Relaxed structures: AlP

Biaxial strain was applied to AlP in the (111) plane. Positive strain is tensile. The atoms and the rest of the lattice relaxed, so that the only stress is the imposed one.

AlP (F-43m), relaxed in r2SCAN (our DFT code):
{"group": "F-43m", "cell": {"a": 5.479}, "sites": [["Al", "4a", 0, 0, 0], ["P", "4d", 0.25, 0.25, 0.75]]}

AlP (F-43m), relaxed in WC (Quantum ESPRESSO):
{"group": "F-43m", "cell": {"a": 5.483}, "sites": [["Al", "4a", 0, 0, 0], ["P", "4c", 0.25, 0.25, 0.25]]}

AlP (F-43m), relaxed in optPBE-vdW (VASP):
{"group": "F-43m", "cell": {"a": 5.516}, "sites": [["Al", "4a", 0, 0, 0], ["P", "4d", 0.25, 0.25, 0.75]]}

AlP (F-43m), -3% biaxial strain in the (111) plane, relaxed in r2SCAN (our DFT code):
{"group": "R3m", "cell": {"a": 3.758, "c": 9.643}, "sites": [["Al", "3a", 0, 0, 0.9977], ["P", "3a", 0, 0, 0.7523]]}

AlP (F-43m), -3% biaxial strain in the (111) plane, relaxed in PBEsol (our DFT code):
{"group": "R3m", "cell": {"a": 3.752, "c": 9.644}, "sites": [["Al", "3a", 0, 0, 0.0026], ["P", "3a", 0, 0, 0.2474]]}

AlP (F-43m), -3% biaxial strain in the (111) plane, relaxed in WC (Quantum ESPRESSO):
{"group": "R3m", "cell": {"a": 3.761, "c": 9.664}, "sites": [["Al", "3a", 0, 0, 0.0026], ["P", "3a", 0, 0, 0.2474]]}

AlP (F-43m), -3% biaxial strain in the (111) plane, relaxed in optPBE-vdW (VASP):
{"group": "R3m", "cell": {"a": 3.783, "c": 9.702}, "sites": [["Al", "3a", 0, 0, 0.9977], ["P", "3a", 0, 0, 0.7523]]}

AlP (F-43m), -1.5% biaxial strain in the (111) plane, relaxed in r2SCAN (our DFT code):
{"group": "R3m", "cell": {"a": 3.816, "c": 9.564}, "sites": [["Al", "3a", 0, 0, 0.9989], ["P", "3a", 0, 0, 0.7511]]}

AlP (F-43m), -1.5% biaxial strain in the (111) plane, relaxed in PBEsol (our DFT code):
{"group": "R3m", "cell": {"a": 3.81, "c": 9.558}, "sites": [["Al", "3a", 0, 0, 0.0012], ["P", "3a", 0, 0, 0.2488]]}

AlP (F-43m), -1.5% biaxial strain in the (111) plane, relaxed in WC (Quantum ESPRESSO):
{"group": "R3m", "cell": {"a": 3.819, "c": 9.579}, "sites": [["Al", "3a", 0, 0, 0.0012], ["P", "3a", 0, 0, 0.2488]]}

AlP (F-43m), -1.5% biaxial strain in the (111) plane, relaxed in optPBE-vdW (VASP):
{"group": "R3m", "cell": {"a": 3.842, "c": 9.626}, "sites": [["Al", "3a", 0, 0, 0.0011], ["P", "3a", 0, 0, 0.2489]]}

AlP (F-43m), +1.5% biaxial strain in the (111) plane, relaxed in r2SCAN (our DFT code):
{"group": "R3m", "cell": {"a": 3.932, "c": 9.419}, "sites": [["Al", "3a", 0, 0, 0.001], ["P", "3a", 0, 0, 0.749]]}

AlP (F-43m), +1.5% biaxial strain in the (111) plane, relaxed in PBEsol (our DFT code):
{"group": "R3m", "cell": {"a": 3.926, "c": 9.397}, "sites": [["Al", "3a", 0, 0, 0.0012], ["P", "3a", 0, 0, 0.7488]]}

AlP (F-43m), +1.5% biaxial strain in the (111) plane, relaxed in WC (Quantum ESPRESSO):
{"group": "R3m", "cell": {"a": 3.935, "c": 9.42}, "sites": [["Al", "3a", 0, 0, 0.0012], ["P", "3a", 0, 0, 0.7488]]}

AlP (F-43m), +3% biaxial strain in the (111) plane, relaxed in r2SCAN (our DFT code):
{"group": "R3m", "cell": {"a": 3.99, "c": 9.353}, "sites": [["Al", "3a", 0, 0, 0.002], ["P", "3a", 0, 0, 0.748]]}

AlP (F-43m), +3% biaxial strain in the (111) plane, relaxed in WC (Quantum ESPRESSO):
{"group": "R3m", "cell": {"a": 3.994, "c": 9.346}, "sites": [["Al", "3a", 0, 0, 0.0022], ["P", "3a", 0, 0, 0.7478]]}

AlP (F-43m), +3% biaxial strain in the (111) plane, relaxed in optPBE-vdW (VASP):
{"group": "R3m", "cell": {"a": 4.017, "c": 9.422}, "sites": [["Al", "3a", 0, 0, 0.0019], ["P", "3a", 0, 0, 0.7481]]}

AlP (F-43m), +3% biaxial strain in the (111) plane, other dimensions held, relaxed in r2SCAN (our DFT code):
{"group": "R3m", "cell": {"a": 3.99, "c": 9.49}, "sites": [["Al", "3a", 0, 0, 0.0012], ["P", "3a", 0, 0, 0.7488]]}

AlP (F-43m), +3% biaxial strain in the (111) plane, other dimensions held, relaxed in WC (Quantum ESPRESSO):
{"group": "R3m", "cell": {"a": 3.994, "c": 9.497}, "sites": [["Al", "3a", 0, 0, 0.0013], ["P", "3a", 0, 0, 0.7487]]}

AlP (F-43m), +3% biaxial strain in the (111) plane, other dimensions held, relaxed in optPBE-vdW (VASP):
{"group": "R3m", "cell": {"a": 4.017, "c": 9.554}, "sites": [["Al", "3a", 0, 0, 0.0012], ["P", "3a", 0, 0, 0.7488]]}
